Relaxed structures: WReO6

Hydrostatic pressure was applied to WReO6. The atoms and the lattice relaxed at each pressure.

WReO6 (P4/mmm), at 3 GPa, relaxed in PBEsol (Quantum ESPRESSO):
{"group": "P4/mmm", "cell": {"a": 5.325, "c": 3.764}, "sites": [["O", "1a", 0, 0, 0], ["O", "1c", 0.5, 0.5, 0], ["O", "4k", 0.2472, 0.2472, 0.5], ["Re", "1b", 0, 0, 0.5], ["W", "1d", 0.5, 0.5, 0.5]]}

WReO6 (P4/mmm), at 6 GPa, relaxed in PBEsol (Quantum ESPRESSO):
{"group": "P4/mmm", "cell": {"a": 5.305, "c": 3.75}, "sites": [["O", "1a", 0, 0, 0], ["O", "1c", 0.5, 0.5, 0], ["O", "4k", 0.2472, 0.2472, 0.5], ["Re", "1b", 0, 0, 0.5], ["W", "1d", 0.5, 0.5, 0.5]]}

WReO6 (P4/mmm), at 9 GPa, relaxed in PBEsol (Quantum ESPRESSO):
{"group": "P4/mmm", "cell": {"a": 5.287, "c": 3.737}, "sites": [["O", "1a", 0, 0, 0], ["O", "1c", 0.5, 0.5, 0], ["O", "4k", 0.2473, 0.2473, 0.5], ["Re", "1b", 0, 0, 0.5], ["W", "1d", 0.5, 0.5, 0.5]]}
